Relaxed structures: Y2Te2Se

In a sheet of Y2Te2Se, one Te atom in 14 was replaced by As, Br or Sb. All runs used one cell of 35 atoms, in which the atoms and the in-plane lattice relaxed.

As substituting for Te in a sheet of Y2Te2Se, 1 in 14, spin-polarized, relaxed in PBEsol:
35
Lattice="8.3397 7.2224 0 -10.4246 3.6112 0 0 0 19.9661" pbc="T T F"
Te -4.156 2.407 6.506
Te -6.278 6.032 6.507
Te -2.084 5.992 6.507
Te 2.077 6.007 6.506
Te 6.278 6.032 6.507
Te -0.007 9.642 6.506
As 0 2.407 6.807
Y -2.014 1.244 8.198
Y -0.001 4.733 8.198
Y -4.191 4.814 8.185
Y 4.18 4.833 8.185
Y -8.41 4.856 8.198
Y -2.074 8.408 8.185
Y 2.085 8.426 8.181
Se -6.263 3.611 9.976
Se -2.115 3.629 10.003
Se 2.116 3.629 10.003
Se -4.17 7.222 9.971
Se 0.005 7.215 9.976
Se 4.174 7.23 9.976
Se -2.085 10.798 10.003
Y -4.177 2.416 11.746
Y 0 2.407 11.731
Y -6.257 6.021 11.749
Y -2.086 6.016 11.749
Y 2.096 6.02 11.746
Y 6.258 6.019 11.749
Y -0.004 9.619 11.746
Te -2.084 1.211 13.434
Te -8.346 4.812 13.434
Te 0.005 4.81 13.434
Te 2.085 8.426 13.449
Te -4.174 4.821 13.453
Te 4.177 4.816 13.453
Te -2.088 8.419 13.453

Br substituting for Te in a sheet of Y2Te2Se, 1 in 14, relaxed in PBEsol:
35
Lattice="8.3541 7.2349 0 -10.4426 3.6174 0 0 0 19.9661" pbc="T T F"
Te -4.138 2.399 6.507
Te -6.29 6.013 6.52
Te -2.062 6.016 6.52
Te 2.059 6.002 6.507
Te 6.264 6.058 6.52
Te -0.009 9.686 6.507
Br 0 2.412 6.825
Y -4.161 4.822 8.207
Y 4.168 4.81 8.207
Y 2.089 8.441 8.179
Y -2.095 8.455 8.207
Y -2.156 1.17 8.272
Y -8.289 4.783 8.272
Y 0.002 4.899 8.272
Se 0.001 0.012 9.957
Se -6.262 3.609 9.962
Se -2.078 3.611 9.957
Se 2.078 3.612 9.957
Se -4.177 7.235 9.957
Se 0.005 7.242 9.962
Se 4.168 7.236 9.962
Y -4.169 2.406 11.747
Y -6.262 6.03 11.743
Y -2.091 6.032 11.743
Y 2.079 6.025 11.747
Y 6.264 6.025 11.743
Y 0.001 9.656 11.747
Y 0 2.412 11.757
Te -2.089 1.199 13.429
Te -8.348 4.826 13.429
Te -4.175 4.82 13.415
Te -0.005 4.827 13.429
Te 4.173 4.823 13.415
Te -2.087 8.445 13.415
Te 2.089 8.441 13.414

Sb substituting for Te in a sheet of Y2Te2Se, 1 in 14, spin-polarized, relaxed in PBEsol:
35
Lattice="8.3544 7.2351 0 -10.443 3.6176 0 0 0 19.9661" pbc="T T F"
Te -4.154 2.404 6.523
Sb 0 2.412 6.451
Te -6.298 6.046 6.521
Te -2.087 5.993 6.521
Te 2.07 6.013 6.523
Te 6.296 6.049 6.521
Te -0.005 9.671 6.523
Y -2.059 1.22 8.237
Y -8.381 4.842 8.237
Y -4.199 4.823 8.193
Y -0.002 4.791 8.237
Y 4.188 4.843 8.193
Y -2.077 8.422 8.193
Y 2.089 8.441 8.196
Se -6.275 3.617 9.979
Se -2.109 3.627 9.999
Se 2.107 3.63 9.999
Se -4.177 7.235 9.975
Se 0.005 7.228 9.979
Se 4.181 7.243 9.979
Se -2.087 10.83 9.999
Y -4.18 2.418 11.763
Y 0 2.412 11.758
Y -6.266 6.035 11.763
Y -2.093 6.026 11.763
Y 2.095 6.029 11.763
Y 6.271 6.027 11.763
Y -0.004 9.641 11.763
Te -2.089 1.208 13.436
Te -8.356 4.822 13.436
Te -4.182 4.828 13.447
Te 0.002 4.823 13.436
Te 4.183 4.825 13.447
Te -2.09 8.435 13.447
Te 2.089 8.441 13.443
